Relaxed structures: MgTe

In MgTe, one Te atom in 18 was replaced by Cl or Br. All runs used one cell of 36 atoms, in which the atoms and the lattice relaxed.

Cl substituting for Te in MgTe (P63mc), 1 in 18, spin-polarized, relaxed in r2SCAN (VASP):
{"group": "R3m", "cell": {"a": 13.687, "c": 22.293}, "sites": [["Cl", "3a", 0, 0, 0.011], ["Mg", "3a", 0, 0, 0.2218], ["Mg", "3a", 0, 0, 0.5554], ["Mg", "3a", 0, 0, 0.8915], ["Mg", "9b", 0.215, 0.1075, 0.0522], ["Mg", "9b", 0.2221, 0.4442, 0.3886], ["Mg", "9b", 0.2221, 0.4442, 0.0548], ["Mg", "18c", 0.0014, 0.3343, 0.8877], ["Te", "3a", 0, 0, 0.3469], ["Te", "3a", 0, 0, 0.6808], ["Te", "9b", 0.2204, 0.1102, 0.1779], ["Te", "9b", 0.2206, 0.1103, 0.8482], ["Te", "9b", 0.2221, 0.1111, 0.5136], ["Te", "18c", 0.0017, 0.335, 0.68]]}

Cl substituting for Te in MgTe (P63mc), 1 in 18, spin-polarized, relaxed in PBEsol (VASP):
{"group": "R3m", "cell": {"a": 13.657, "c": 22.179}, "sites": [["Cl", "3a", 0, 0, 0.0121], ["Mg", "3a", 0, 0, 0.2218], ["Mg", "3a", 0, 0, 0.5556], ["Mg", "3a", 0, 0, 0.8919], ["Mg", "9b", 0.2143, 0.1071, 0.0513], ["Mg", "9b", 0.222, 0.444, 0.3887], ["Mg", "9b", 0.2221, 0.4443, 0.055], ["Mg", "18c", 0.0018, 0.3346, 0.8875], ["Te", "3a", 0, 0, 0.3471], ["Te", "3a", 0, 0, 0.6812], ["Te", "9b", 0.2201, 0.11, 0.1774], ["Te", "9b", 0.2206, 0.1103, 0.8485], ["Te", "9b", 0.222, 0.111, 0.5139], ["Te", "18c", 0.0001, 0.3317, 0.0135]]}

Br substituting for Te in MgTe (P63mc), 1 in 18, spin-polarized, relaxed in r2SCAN (VASP):
{"group": "R3m", "cell": {"a": 13.723, "c": 22.359}, "sites": [["Br", "3a", 0, 0, 0.0116], ["Mg", "3a", 0, 0, 0.2219], ["Mg", "3a", 0, 0, 0.5553], ["Mg", "3a", 0, 0, 0.8861], ["Mg", "9b", 0.2219, 0.4439, 0.3878], ["Mg", "9b", 0.222, 0.4439, 0.7209], ["Mg", "9b", 0.2222, 0.1111, 0.3884], ["Mg", "18c", 0.0007, 0.334, 0.8878], ["Te", "3a", 0, 0, 0.347], ["Te", "3a", 0, 0, 0.6806], ["Te", "9b", 0.2211, 0.1106, 0.1792], ["Te", "9b", 0.2221, 0.111, 0.5136], ["Te", "9b", 0.2221, 0.1111, 0.847], ["Te", "18c", 0.0004, 0.3327, 0.0132]]}

Br substituting for Te in MgTe (P63mc), 1 in 18, spin-polarized, relaxed in PBEsol (VASP):
{"group": "R3m", "cell": {"a": 13.714, "c": 22.191}, "sites": [["Br", "3a", 0, 0, 0.0118], ["Mg", "3a", 0, 0, 0.2217], ["Mg", "3a", 0, 0, 0.5558], ["Mg", "3a", 0, 0, 0.8853], ["Mg", "9b", 0.2218, 0.1109, 0.3886], ["Mg", "9b", 0.2219, 0.4438, 0.3881], ["Mg", "9b", 0.2219, 0.4438, 0.7198], ["Mg", "18c", 0.0001, 0.3322, 0.2207], ["Te", "3a", 0, 0, 0.3472], ["Te", "3a", 0, 0, 0.6817], ["Te", "9b", 0.2207, 0.1103, 0.1788], ["Te", "9b", 0.2217, 0.1109, 0.5142], ["Te", "9b", 0.2221, 0.4442, 0.5145], ["Te", "18c", 0.0001, 0.3343, 0.6801]]}
